Relaxed structures: VW2NbS8

Biaxial strain was applied to VW2NbS8 in the (0001) plane. Positive strain is tensile. The atoms and the rest of the lattice relaxed, so that the only stress is the imposed one.

VW2NbS8 (P3m1), +0.75% biaxial strain in the (0001) plane, spin-polarized, relaxed in PBE+D3(BJ) (VASP):
{"group": "P3m1", "cell": {"a": 3.211, "c": 23.79}, "sites": [["Nb", "1c", "2/3", "1/3", 0.1223], ["S", "1b", "1/3", "2/3", 0.0554], ["S", "1b", "1/3", "2/3", 0.1896], ["S", "1b", "1/3", "2/3", 0.5623], ["S", "1b", "1/3", "2/3", 0.6929], ["S", "1c", "2/3", "1/3", 0.3094], ["S", "1c", "2/3", "1/3", 0.44], ["S", "1c", "2/3", "1/3", 0.8137], ["S", "1c", "2/3", "1/3", 0.9367], ["V", "1b", "1/3", "2/3", 0.8754], ["W", "1b", "1/3", "2/3", 0.3747], ["W", "1c", "2/3", "1/3", 0.6276]]}

VW2NbS8 (P3m1), +1.5% biaxial strain in the (0001) plane, spin-polarized, relaxed in PBE+D3(BJ) (VASP):
{"group": "P3m1", "cell": {"a": 3.235, "c": 23.737}, "sites": [["Nb", "1c", "2/3", "1/3", 0.1222], ["S", "1b", "1/3", "2/3", 0.0555], ["S", "1b", "1/3", "2/3", 0.1892], ["S", "1b", "1/3", "2/3", 0.5626], ["S", "1b", "1/3", "2/3", 0.6927], ["S", "1c", "2/3", "1/3", 0.3096], ["S", "1c", "2/3", "1/3", 0.4398], ["S", "1c", "2/3", "1/3", 0.8139], ["S", "1c", "2/3", "1/3", 0.9367], ["V", "1b", "1/3", "2/3", 0.8755], ["W", "1b", "1/3", "2/3", 0.3747], ["W", "1c", "2/3", "1/3", 0.6276]]}

VW2NbS8 (P3m1), +2.25% biaxial strain in the (0001) plane, spin-polarized, relaxed in PBE+D3(BJ) (VASP):
{"group": "P3m1", "cell": {"a": 3.259, "c": 23.689}, "sites": [["Nb", "1c", "2/3", "1/3", 0.1221], ["S", "1b", "1/3", "2/3", 0.0557], ["S", "1b", "1/3", "2/3", 0.1889], ["S", "1b", "1/3", "2/3", 0.5628], ["S", "1b", "1/3", "2/3", 0.6926], ["S", "1c", "2/3", "1/3", 0.3098], ["S", "1c", "2/3", "1/3", 0.4395], ["S", "1c", "2/3", "1/3", 0.8141], ["S", "1c", "2/3", "1/3", 0.9367], ["V", "1b", "1/3", "2/3", 0.8756], ["W", "1b", "1/3", "2/3", 0.3746], ["W", "1c", "2/3", "1/3", 0.6277]]}

VW2NbS8 (P3m1), +2.25% biaxial strain in the (0001) plane, other dimensions held, spin-polarized, relaxed in PBE+D3(BJ) (VASP):
{"group": "P3m1", "cell": {"a": 3.259, "c": 23.837}, "sites": [["Nb", "1c", "2/3", "1/3", 0.1222], ["S", "1b", "1/3", "2/3", 0.0561], ["S", "1b", "1/3", "2/3", 0.1887], ["S", "1b", "1/3", "2/3", 0.5631], ["S", "1b", "1/3", "2/3", 0.6922], ["S", "1c", "2/3", "1/3", 0.3101], ["S", "1c", "2/3", "1/3", 0.4392], ["S", "1c", "2/3", "1/3", 0.8144], ["S", "1c", "2/3", "1/3", 0.9363], ["V", "1b", "1/3", "2/3", 0.8755], ["W", "1b", "1/3", "2/3", 0.3747], ["W", "1c", "2/3", "1/3", 0.6276]]}
